Computed properties of W4Ru (I4/mmm)

This crystal was derived from W4Ag (I4/mmm; itself made from W by substitution) by replacing Ag by Ru.

How was it computed?
Structure relaxed by r2SCAN in a DFT program. Relaxed separately: PBEsol.

Computing times, on virtual CPUs of a shared AMD EPYC server
Method | k-points | One run
r2SCAN | 12×12×12 | 71 s on 1 CPU
PBEsol | 12×12×12 | 40 s on 1 CPU
r2SCAN+SOC | 12×12×12 | 1.7 min on 2 CPUs
HSE06 | 10×10×10 | 44 s on 8 CPUs
PBEsol+DMFT (w2dynamics) | 12×12×12 | not given
One run is the wall time to compute the 5-atom cell from scratch, at fixed geometry with those k-points, plus any analysis of its bands, orbitals and charges, which differs between methods. DMFT's k-points and times are for primitive cells, which can have fewer atoms, and one run covers its bands and all the iterations of its loop.

A machine-learned potential finds that this structure, once disturbed, distorts and gains at least 15 meV per atom. The plasma energy is the unscreened one, from the bands' slopes on the Fermi surface, which was sampled on a fine grid of its own, and not on the k-mesh. It is not the plasmon's energy, which is shifted by transitions between bands. Among metals that have been measured, Drude fits to optical data mostly come within 10% of such values for simple and noble metals. They are up to about 40% lower for transition metals and their compounds, and lower still for strongly correlated ones. The mean over directions is a root mean square. Spin-orbit coupling can matter with W: in tests on metals with 5d elements, it lowered the plasma energy by 5% typically and 17% at most. The product ρλ of resistivity and mean free path follows from the Fermi surface alone, which was sampled on a fine grid of its own, and not on the k-mesh. It assumes one mean free path λ for all electrons, and gives neither ρ nor λ by itself. The smaller it is, the less resistivity a thin film's or wire's surfaces add. As a guide to real films it is rough: among metals that have been measured, fits to resistivity against thickness match it for some, and are larger for most, at times tenfold. The mean over directions is a harmonic one. Spin-orbit coupling can matter with W: in tests on W and Pt, it raised ρλ by 10 to 25%.

Where are the atoms?
data_W4Ru
_symmetry_space_group_name_H-M 'I4/mmm'
_symmetry_Int_Tables_number 139
_cell_length_a 3.144
_cell_length_b 3.144
_cell_length_c 15.725
_cell_angle_alpha 90
_cell_angle_beta 90
_cell_angle_gamma 90
loop_
_atom_site_label
_atom_site_fract_x
_atom_site_fract_y
_atom_site_fract_z
Ru1 0 0 0
W1 0 0 0.3984
W2 0 0 0.1989

What does the calculation predict?
Property | Method and value
Formation energy (eV/atom) | r2SCAN gives 0.179, PBEsol gives 0.172
Volume per atom (Å³) | r2SCAN gives 15.54, PBEsol gives 15.33
Drude plasma energy (mean over directions), in eV | r2SCAN gives 5.92, PBEsol gives 6.21
Resistivity times mean free path, ρλ (mean over directions), in 10⁻¹⁶ Ω m² | r2SCAN gives 6.66, PBEsol gives 5.97

It has no band gap in r2SCAN, and the states at the Fermi level are mainly W d and Ru d. It has none in HSE06 either. Dynamical mean-field theory (PBEsol+DMFT in w2dynamics; U = 4.7 eV and J = 0.62 eV on Ru d) describes the paramagnet at 600 K. Such results depend on U and J. The paramagnet is a Fermi liquid. It has a mass enhancement of 1.1 and no large unscreened d moment.

What is known of its stability?
At 0 K, PBEsol finds no imaginary vibration at the zone centre, though the machine-learned potential MACE-MPA-0 finds it unstable, with imaginary vibration in a supercell of 80 atoms (down to 88i cm⁻¹). In r2SCAN it is unstable against its elements.